Crystal record: Sc6BiSe3 (P21/m)

The starting structure is a calculated one from the Alexandria database (agm005984826).

Method
r2SCAN: meta-GGA DFT (our DFT code), gave the structure
HSE06: hybrid DFT (our DFT code), at the r2SCAN geometry
PBEsol: plane-wave DFT (our DFT code), relaxed for itself

Computing times, on virtual CPUs of a shared AMD EPYC server
Method | k-points | One run
r2SCAN (our DFT code) | 4×9×4 | 2.1 min on 4 CPUs
r2SCAN (VASP) | 4×9×4 | not given
PBEsol (our DFT code) | 4×9×4 | 1.7 min on 2 CPUs
rMS-RPBEl (VASP) | 4×9×4 | not given
r2SCAN+rVV10 (our DFT code) | 4×9×4 | 65 s on 4 CPUs
HSE06 (our DFT code) | 4×9×4 | 1.9 min on 16 CPUs
HSE12s (our DFT code) | 4×9×4 | 1.8 min on 16 CPUs
One run is the wall time to compute the 20-atom cell from scratch, at fixed geometry with those k-points, plus any analysis of its bands, orbitals and charges, which differs between methods.

HSE06 tends to make a metal's bands too wide and its moments too large, so a GGA is often nearer to measurement. The density of states is a broadened average over interpolated bands, and can be 20% or more from the value at the Fermi level itself.

Properties
Formation energy (eV/atom): r2SCAN gives −1.222, PBEsol gives −1.138
Volume per atom (Å³): r2SCAN gives 22.71, PBEsol gives 21.87
Bulk modulus (GPa): PBEsol gives 70
Density of states within 0.4 eV of E_F (states/eV per atom): r2SCAN gives 0.67, HSE06 gives 0.51, PBEsol gives 0.71
Shear modulus (GPa): PBEsol gives 31
Debye temperature from elasticity (K): PBEsol gives 286

It has no band gap in r2SCAN, and the states at the Fermi level are mainly Sc d. It has none in HSE06 or HSE12s either.

Stability
At 0 K, PBEsol finds no imaginary vibration at the zone centre.

Structure
data_Sc6BiSe3
_symmetry_space_group_name_H-M 'P21/m'
_symmetry_Int_Tables_number 11
_cell_length_a 11.323
_cell_length_b 3.874
_cell_length_c 11.497
_cell_angle_alpha 90
_cell_angle_beta 115.74
_cell_angle_gamma 90
loop_
_atom_site_label
_atom_site_fract_x
_atom_site_fract_y
_atom_site_fract_z
Sc1 0.8998 0.25 0.0341
Sc2 0.6371 0.25 0.4888
Sc3 0.4467 0.75 0.0855
Sc4 0.2873 0.25 0.2536
Sc5 0.209 0.25 0.7734
Sc6 0.0688 0.25 0.4171
Se1 0.8248 0.25 0.4032
Se2 0.5263 0.25 0.6622
Se3 0.2752 0.25 0.0233
Bi1 0.0787 0.75 0.2261